Relaxed structures: Zr3In2S6

Biaxial strain was applied to Zr3In2S6 in the (010) plane. Positive strain is tensile. Indices refer to the conventional cell of the ordered crystal (C2/m). The atoms and the rest of the lattice relaxed, so that the only stress is the imposed one.

Zr3In2S6 (C2/m), relaxed in PBEsol (VASP):
{"group": "C2/m", "cell": {"a": 6.17, "b": 10.684, "c": 7.778, "beta": 105.28}, "sites": [["In", "4g", 0, 0.1667, 0], ["S", "4i", 0.2375, 0.5, 0.7072], ["S", "8j", 0.2345, 0.1676, 0.7066], ["Zr", "2c", 0, 0, 0.5], ["Zr", "4h", 0, 0.3332, 0.5]]}

Zr3In2S6 (C2/m), -0.75% biaxial strain in the (010) plane, relaxed in r2SCAN (VASP):
{"group": "C2/m", "cell": {"a": 6.244, "b": 10.926, "c": 7.879, "beta": 105.28}, "sites": [["In", "4g", 0, 0.166, 0], ["S", "4i", 0.2344, 0.5, 0.7019], ["S", "8j", 0.2321, 0.1674, 0.7016], ["Zr", "2c", 0, 0, 0.5], ["Zr", "4h", 0, 0.333, 0.5]]}

Zr3In2S6 (C2/m), -0.75% biaxial strain in the (010) plane, relaxed in PBEsol (VASP):
{"group": "C2/m", "cell": {"a": 6.123, "b": 10.716, "c": 7.721, "beta": 105.29}, "sites": [["In", "4g", 0, 0.1662, 0], ["S", "4i", 0.237, 0.5, 0.7093], ["S", "8j", 0.2342, 0.1676, 0.7083], ["Zr", "2c", 0, 0, 0.5], ["Zr", "4h", 0, 0.3331, 0.5]]}

Zr3In2S6 (C2/m), -1.5% biaxial strain in the (010) plane, relaxed in r2SCAN (VASP):
{"group": "C2/m", "cell": {"a": 6.197, "b": 10.96, "c": 7.819, "beta": 105.28}, "sites": [["In", "4g", 0, 0.1655, 0], ["S", "4i", 0.234, 0.5, 0.7039], ["S", "8j", 0.2319, 0.1674, 0.7032], ["Zr", "2c", 0, 0, 0.5], ["Zr", "4h", 0, 0.3331, 0.5]]}

Zr3In2S6 (C2/m), -1.5% biaxial strain in the (010) plane, relaxed in PBEsol (VASP):
{"group": "C2/m", "cell": {"a": 6.077, "b": 10.749, "c": 7.662, "beta": 105.29}, "sites": [["In", "4g", 0, 0.1657, 0], ["S", "4i", 0.2365, 0.5, 0.7115], ["S", "8j", 0.234, 0.1675, 0.71], ["Zr", "2c", 0, 0, 0.5], ["Zr", "4h", 0, 0.3331, 0.5]]}

Zr3In2S6 (C2/m), -2.25% biaxial strain in the (010) plane, relaxed in r2SCAN (VASP):
{"group": "C2/m", "cell": {"a": 6.15, "b": 10.994, "c": 7.76, "beta": 105.28}, "sites": [["In", "4g", 0, 0.165, 0], ["S", "4i", 0.2335, 0.5, 0.7061], ["S", "8j", 0.2317, 0.1674, 0.7048], ["Zr", "2c", 0, 0, 0.5], ["Zr", "4h", 0, 0.3331, 0.5]]}

Zr3In2S6 (C2/m), -2.25% biaxial strain in the (010) plane, relaxed in PBEsol (VASP):
{"group": "C2/m", "cell": {"a": 6.031, "b": 10.783, "c": 7.604, "beta": 105.29}, "sites": [["In", "4g", 0, 0.1652, 0], ["S", "4i", 0.236, 0.5, 0.7137], ["S", "8j", 0.2338, 0.1675, 0.7117], ["Zr", "2c", 0, 0, 0.5], ["Zr", "4h", 0, 0.3331, 0.5]]}

Zr3In2S6 (C2/m), -2.25% biaxial strain in the (010) plane, other dimensions held, relaxed in r2SCAN (VASP):
{"group": "C2/m", "cell": {"a": 6.15, "b": 10.894, "c": 7.76, "beta": 105.28}, "sites": [["In", "4g", 0, 0.1654, 0], ["S", "4i", 0.2344, 0.5, 0.7067], ["S", "8j", 0.2328, 0.1673, 0.7058], ["Zr", "2c", 0, 0, 0.5], ["Zr", "4h", 0, 0.333, 0.5]]}

Zr3In2S6 (C2/m), -2.25% biaxial strain in the (010) plane, other dimensions held, relaxed in PBEsol (VASP):
{"group": "C2/m", "cell": {"a": 6.031, "b": 10.684, "c": 7.604, "beta": 105.29}, "sites": [["In", "4g", 0, 0.1656, 0], ["S", "4i", 0.237, 0.5, 0.7145], ["S", "8j", 0.2349, 0.1674, 0.7127], ["Zr", "2c", 0, 0, 0.5], ["Zr", "4h", 0, 0.3331, 0.5]]}
